Relaxed structures: Cs4SnGeBr12

Shear strain was applied to Cs4SnGeBr12 between [1-100] and [0001]. The strain is the decrease of the right angle between them, in hundredths of a radian. Indices refer to the conventional cell of the ordered crystal (R-3m). On the cubic axes of the simpler crystal in which Ge and Sn aren't told apart, [0001] is of the type <111> and [1-100] is of the type <211>. Only the atoms relaxed in the strained cells.

Cs4SnGeBr12 (R-3m), +1.12% shear strain between [1-100] and [0001], relaxed in PBEsol (GPAW):
{"group": "C2/m", "cell": {"a": 13.161, "b": 7.599, "c": 13.083, "beta": 108.95}, "sites": [["Br", "4i", 0.1163, 0.5, 0.3828], ["Br", "4i", 0.122, 0, 0.8766], ["Br", "8j", 0.1155, 0.2677, 0.6161], ["Br", "8j", 0.1215, 0.2439, 0.122], ["Cs", "4i", 0.1249, 0.5, 0.8736], ["Cs", "4i", 0.1261, 0, 0.3769], ["Ge", "2d", 0, 0.5, 0.5], ["Sn", "2a", 0, 0, 0]]}

Cs4SnGeBr12 (R-3m), +2.25% shear strain between [1-100] and [0001], relaxed in PBEsol (GPAW):
{"group": "C2/m", "cell": {"a": 13.162, "b": 7.599, "c": 13.037, "beta": 108.37}, "sites": [["Br", "4i", 0.1166, 0.5, 0.382], ["Br", "4i", 0.1222, 0, 0.8757], ["Br", "8j", 0.1148, 0.2676, 0.6157], ["Br", "8j", 0.1208, 0.2439, 0.1215], ["Cs", "4i", 0.1253, 0.5, 0.8736], ["Cs", "4i", 0.1266, 0, 0.3769], ["Ge", "2d", 0, 0.5, 0.5], ["Sn", "2a", 0, 0, 0]]}

Cs4SnGeBr12 (R-3m), +3.38% shear strain between [1-100] and [0001], relaxed in PBEsol (GPAW):
{"group": "C2/m", "cell": {"a": 13.163, "b": 7.599, "c": 12.991, "beta": 107.79}, "sites": [["Br", "4i", 0.117, 0.5, 0.3813], ["Br", "4i", 0.1225, 0, 0.8748], ["Br", "8j", 0.1141, 0.2675, 0.6154], ["Br", "8j", 0.1202, 0.2439, 0.1211], ["Cs", "4i", 0.1256, 0.5, 0.8735], ["Cs", "4i", 0.1271, 0, 0.3769], ["Ge", "2d", 0, 0.5, 0.5], ["Sn", "2a", 0, 0, 0]]}
